Relaxed structures: Al2InB3Sb6

In Al2InB3Sb6, a fraction x of the Sb atoms was replaced by As. Every composition used one cell of 12 atoms with 6 of these sites, and the atoms and the lattice relaxed.

Al2InB3Sb6 (Cm), relaxed in r2SCAN:
{"group": "Cm", "cell": {"a": 7.042, "b": 12.201, "c": 7.244, "beta": 108.9}, "sites": [["Al", "4b", 0.1674, 0.3343, 0.5032], ["B", "2a", 0.1667, 0.5, 0.0045], ["B", "4b", 0.1687, 0.1683, 0.0047], ["In", "2a", 0.1709, 0, 0.509], ["Sb", "2a", 0.268, 0.5, 0.3371], ["Sb", "2a", 0.3029, 0, 0.9118], ["Sb", "4b", 0.2852, 0.1742, 0.3381], ["Sb", "4b", 0.2994, 0.3339, 0.8978]]}

Al2InB3Sb6 (Cm), relaxed in PBEsol:
{"group": "Cm", "cell": {"a": 6.977, "b": 12.09, "c": 7.226, "beta": 108.77}, "sites": [["Al", "4b", 0.1682, 0.3345, 0.5056], ["B", "2a", 0.1668, 0.5, 0.0033], ["B", "4b", 0.1681, 0.1682, 0.0036], ["In", "2a", 0.1717, 0, 0.5107], ["Sb", "2a", 0.2673, 0.5, 0.3346], ["Sb", "2a", 0.3032, 0, 0.9128], ["Sb", "4b", 0.2843, 0.1743, 0.3356], ["Sb", "4b", 0.2999, 0.3339, 0.8994]]}

Al2InB3Sb5As (P1), relaxed in PBEsol:
12
Lattice="-0.0028 6.8864 -0.0074 5.9694 -3.4456 0.0025 -1.9874 -1.1396 -6.7234" pbc="T T T"
B 1.999 -1.147 -6.698
B 0.012 2.285 -6.699
B 3.965 2.311 -6.607
As 3.888 2.367 -4.523
Sb 2.059 -1.116 -4.438
Sb 0.008 2.219 -4.433
Al 3.983 -2.43 -3.37
Al 2.118 1.217 -3.387
In -0.136 4.681 -3.325
Sb 3.981 -2.317 -0.673
Sb 2.006 1.142 -0.68
Sb -0.006 4.602 -0.579

Al2InB3Sb3As3 (Cm), relaxed in PBEsol:
{"group": "Cm", "cell": {"a": 6.671, "b": 11.638, "c": 6.935, "beta": 108.44}, "sites": [["Al", "4b", 0.1829, 0.3479, 0.5202], ["As", "2a", 0.256, 0.5, 0.3225], ["As", "4b", 0.3019, 0.3366, 0.9011], ["B", "2a", 0.1843, 0.5, 0.0086], ["B", "4b", 0.1574, 0.1785, 0.9956], ["In", "2a", 0.1492, 0, 0.4978], ["Sb", "2a", 0.3004, 0, 0.9102], ["Sb", "4b", 0.2879, 0.1803, 0.3386]]}

Al2InB3SbAs5 (Cm), relaxed in PBEsol:
{"group": "Cm", "cell": {"a": 6.52, "b": 11.312, "c": 6.716, "beta": 108.83}, "sites": [["Al", "4b", 0.1672, 0.3357, 0.5049], ["As", "2a", 0.2644, 0.5, 0.3343], ["As", "4b", 0.2865, 0.18, 0.3348], ["As", "4b", 0.3, 0.3348, 0.9022], ["B", "2a", 0.1841, 0.5, 0.0106], ["B", "4b", 0.1617, 0.1786, 0.0093], ["In", "2a", 0.1684, 0, 0.4891], ["Sb", "2a", 0.3024, 0, 0.9135]]}

Al2InB3As6 (Cm), relaxed in PBEsol:
{"group": "Cm", "cell": {"a": 6.43, "b": 11.14, "c": 6.652, "beta": 108.78}, "sites": [["Al", "4b", 0.1673, 0.3345, 0.503], ["As", "2a", 0.2637, 0.5, 0.3323], ["As", "2a", 0.3044, 0, 0.9167], ["As", "4b", 0.2851, 0.1759, 0.3332], ["As", "4b", 0.2999, 0.334, 0.8993], ["B", "2a", 0.167, 0.5, 0.0063], ["B", "4b", 0.1694, 0.1682, 0.0066], ["In", "2a", 0.1716, 0, 0.5104]]}
